BaLaCuS4 (I4mm)

BaLaCuS4 was derived from BaLaCuO4 (I4mm) by replacing O by S.

We optimised the atoms and lattice with plane-wave r2SCAN in our DFT code, keeping the symmetry. We then ran RPA@r2SCAN (VASP) on the result. For comparison we relaxed it with the hybrid HSE06 (our DFT code) and PBEsol (our DFT code).

Computing times, on virtual CPUs of a shared AMD EPYC server
Method | k-points | One run
r2SCAN (our DFT code) | 9×9×9 | 1.7 min on 1 CPU
PBEsol (our DFT code) | 9×9×9 | 61 s on 1 CPU
HSE06 (our DFT code) | 7×7×7 | 83 s on 6 CPUs
RPA@r2SCAN (VASP) | n/a | not given
PBEsol+DMFT (w2dynamics) | 8×8×8 | not given
One run is the wall time to compute the 7-atom cell from scratch, at fixed geometry with those k-points, plus any analysis of its bands, orbitals and charges, which differs between methods. The RPA's time for a cell covers about twenty starts of its program, on the primitive cell and several k-meshes, which count as one run. DMFT's k-points and times are for primitive cells, which can have fewer atoms, and one run covers its bands and all the iterations of its loop.

The formation energy's elemental references include the S8 molecule. The RPA's numerical error is about 5 meV per atom in a crystal with a clear gap and 15 in one without, or at times three times that, so it doesn't resolve smaller differences. HSE06 tends to make a metal's bands too wide and its moments too large, so a GGA is often nearer to measurement. The density of states is a broadened average over interpolated bands, and can be 20% or more from the value at the Fermi level itself.

{"space_group": "I4mm (No. 107)", "abc_angstrom": [4.322, 4.322, 16.884], "angles": [90, 90, 90], "sites": [["S", "2a", 0, 0, 0.5348], ["S", "2a", 0, 0, 0.1799], ["S", "4b", 0, 0.5, 0.3434], ["Cu", "2a", 0, 0, 0.3925], ["Ba", "2a", 0, 0, 0.9973], ["La", "2a", 0, 0, 0.7095]]}

At 0 K, r2SCAN finds no imaginary vibration at the zone centre.

Property | r2SCAN | HSE06 | PBEsol | RPA@r2SCAN
Formation energy (eV/atom) | −1.637 | −1.487 | −1.475 | −1.637
Volume per atom (Å³) | 22.52 | 22.29 | 21.48 | n/a
Bulk modulus (GPa) | n/a | 71 | 76 | n/a
Density of states at E_F (states/eV per atom) | 0.35 | 0.26 | 0.34 | n/a
Shear modulus (GPa) | n/a | 18 | 32 | n/a
Debye temperature from elasticity (K) | n/a | 228 | 297 | n/a
Highest phonon at Γ (cm⁻¹) | 300 | 289 | 303 | n/a

It has no band gap in r2SCAN, and the states at the Fermi level are mainly S p. It has none in HSE06 either. Dynamical mean-field theory (PBEsol+DMFT in w2dynamics; U = 9.4 eV and J = 0.98 eV on Cu d; a static U of 3 eV on S p; no 4f states) describes the paramagnet at 600 K. Such results depend on U and J, and some true Mott insulators stay metals. The paramagnet is a Fermi liquid. It has a mass enhancement of 1.0 and no large unscreened d moment.